CdZnW4O10 (Amm2)

This crystal was modelled from CdZnSn4O10 (Amm2; itself made from ZnSn2O5 by substitution) by replacing Sn by Ge, then replacing Ge by W.

How was it computed?
The geometry is from r2SCAN (VASP, 520 eV cutoff) under symmetry constraints.

Computing times, on virtual CPUs of a shared AMD EPYC server
Method | k-points | One run
r2SCAN (VASP) | 3×9×9 | 9.1 min on 16 CPUs
rSCAN (VASP) | 3×9×9 | 12 min on 12 CPUs
One run is the wall time to compute the 16-atom cell from scratch, at fixed geometry with those k-points, plus any analysis of its bands, orbitals and charges, which differs between methods.

An atom moved by 0.9 Å as the cell relaxed, so its bonds may not be those that it was built with. The cell's proportions changed by 23% as it relaxed. The density of states is a broadened average over interpolated bands, and can be 20% or more from the value at the Fermi level itself.

What does the calculation predict?
Method | Formation energy (eV/atom) | Volume per atom (Å³) | Density of states within 0.4 eV of E_F (states/eV per atom)
r2SCAN | −1.666 | 13.88 | 0.26

It has no band gap in r2SCAN, and the states at the Fermi level are mainly W d. The machine-learned potential PET-OMat-S has no result, as it relaxes the crystal to another structure.

Where are the atoms?
The crystal is orthorhombic (Amm2). Its primitive cell in extended XYZ format, in Å:
16
Lattice="0 10.7418 0 -1.7368 0 5.9509 1.7368 0 5.9509" pbc="T T T"
O 0 5.371 10.582
O 0 0 2.746
O 0 7.441 3.956
O 0 8.991 7.763
O 0 1.751 7.763
O 0 3.301 3.956
O 0 1.384 11.092
O 0 3.395 0.559
O 0 9.358 11.092
O 0 7.346 0.559
Zn 0 0 9.698
Cd 0 5.371 1.935
W 0 1.296 1.116
W 0 3.474 10.641
W 0 7.267 10.641
W 0 9.446 1.116